Cd2Zn2SeTe3 (Cm)

This crystal was derived from Mg2Zn2STe3 (Cm; itself made from ZnTe by substitution) by replacing S by Se, then replacing Mg by Cd.

How was it computed?
The geometry is from r2SCAN (our DFT code, 500 eV cutoff) under symmetry constraints. Single-point runs followed with the hybrid HSE06 (our DFT code). Values from PBEsol (our DFT code) follow a separate relaxation.

Computing times, on virtual CPUs of a shared AMD EPYC server
Method | k-points | One run
r2SCAN (our DFT code) | 6×6×4 | 2.4 min on 1 CPU
PBEsol (our DFT code) | 6×6×4 | 83 s on 1 CPU
r2SCAN+D4 (our DFT code) | 6×6×4 | 79 s on 1 CPU
DD-r2SCANH (VASP) | 4×4×2 | not given
HSE06 (our DFT code) | 4×4×2 | 84 s on 2 CPUs
One run is the wall time to compute the 8-atom cell from scratch, at fixed geometry with those k-points, plus any analysis of its bands, orbitals and charges, which differs between methods. One run of DD-r2SCANH (VASP) leaves out the run for its permittivity. Semilocal runs correct the energies, forces and stresses of HSE06 (our DFT code) for a coarse k-mesh, and a single run's time leaves them out.

Spin-orbit coupling is left out of the properties listed below, though the crystal holds Te. The HSE06 k-mesh is coarse, which can put its gap about 0.05 eV off.

Where are the atoms?
The crystal is monoclinic (Cm). Its primitive cell in JSON:
{"lattice_angstrom": [[7.3162, -2.1892, -0.0004], [7.3162, 2.1892, -0.0004], [-1.3306, 0.0, 7.527]], "species": ["Cd", "Cd", "Se", "Zn", "Zn", "Te", "Te", "Te"], "fractional": [[0.1109, 0.1109, 0.3638], [0.879, 0.879, 0.6158], [0.9266, 0.9266, 0.2927], [0.631, 0.631, 0.8821], [0.3778, 0.3778, 0.1335], [0.683, 0.683, 0.5711], [0.4476, 0.4476, 0.8336], [0.1941, 0.1941, 0.0574]]}

What does the calculation predict?
Property | r2SCAN | HSE06 | PBEsol
Band gap (eV) | 1.05 | 1.48 | 0.55
Formation energy (eV/atom) | −0.599 | n/a | −0.425
Volume per atom (Å³) | 30.14 | n/a | 29.37
Bulk modulus (GPa) | n/a | n/a | 48
Harmonic-mean electron mass (m_e) | 0.104 | 0.115 | 0.065

In r2SCAN the gap is direct; the valence edge is mainly Te p; the conduction edge is mainly Zn s and Cd s.

What is known of its stability?
At 0 K, r2SCAN finds no imaginary vibration at the zone centre.